Relaxed structures: MoP4

Films of MoP4 with (001) faces were cut to different thicknesses. Each has the bulk's composition, and bare surfaces. The in-plane lattice was held at the bulk's, and all atoms relaxed.

The (001) surface of MoP4 (C2/c), 5.4 Å film, relaxed in PBEsol (VASP):
10
Lattice="6.1574 0.0002 0 -2.2756 4.7794 0 0 0 16.4393" pbc="T T F"
P 3.195 3.397 6.319
P 2.408 0.101 6.605
P 4.033 1.515 7.046
P 1.17 3.027 7.134
Mo 0.132 0.764 7.151
Mo 5.155 1.065 9.288
P 1.841 3.581 9.305
P 1.253 0.315 9.393
P 2.878 1.728 9.834
P -0.184 3.212 10.12

The (001) surface of MoP4 (C2/c), 8.1 Å film, relaxed in PBEsol (VASP):
15
Lattice="6.1574 0.0002 0 -2.2756 4.7794 0 0 0 19.1452" pbc="T T F"
P 2.661 0.115 6.368
P 3.493 3.381 6.735
Mo 0.424 0.704 7.05
P 1.306 3.019 7.049
P 4.29 1.394 7.151
P 1.651 3.639 9.192
P 0.939 0.358 9.263
Mo 4.847 1.059 9.573
P -0.436 3.247 9.882
P 2.559 1.731 9.954
P 4.755 0.416 11.994
P 1.861 1.854 12.096
Mo -0.492 2.629 12.096
P 3.52 3.324 12.411
P 0.461 4.737 12.777

The (001) surface of MoP4 (C2/c), 10.8 Å film, relaxed in PBEsol (VASP):
20
Lattice="6.1574 0.0002 0 -2.2756 4.7794 0 0 0 21.8511" pbc="T T F"
P 2.623 0.124 6.368
P 3.449 3.38 6.683
P 1.266 3.026 7.036
Mo 0.379 0.704 7.07
P 4.259 1.406 7.138
P 1.629 3.661 9.17
P 0.936 0.353 9.266
Mo 4.855 1.099 9.562
P 2.569 1.765 9.892
P -0.415 3.277 9.96
P 4.831 0.382 11.891
P 1.847 1.894 11.959
Mo -0.439 2.559 12.289
P 3.48 3.306 12.585
P 0.511 4.777 12.682
P 0.157 2.253 14.713
P 3.15 0.633 14.815
Mo 4.037 2.954 14.781
P 0.966 0.278 15.169
P 1.793 3.535 15.483
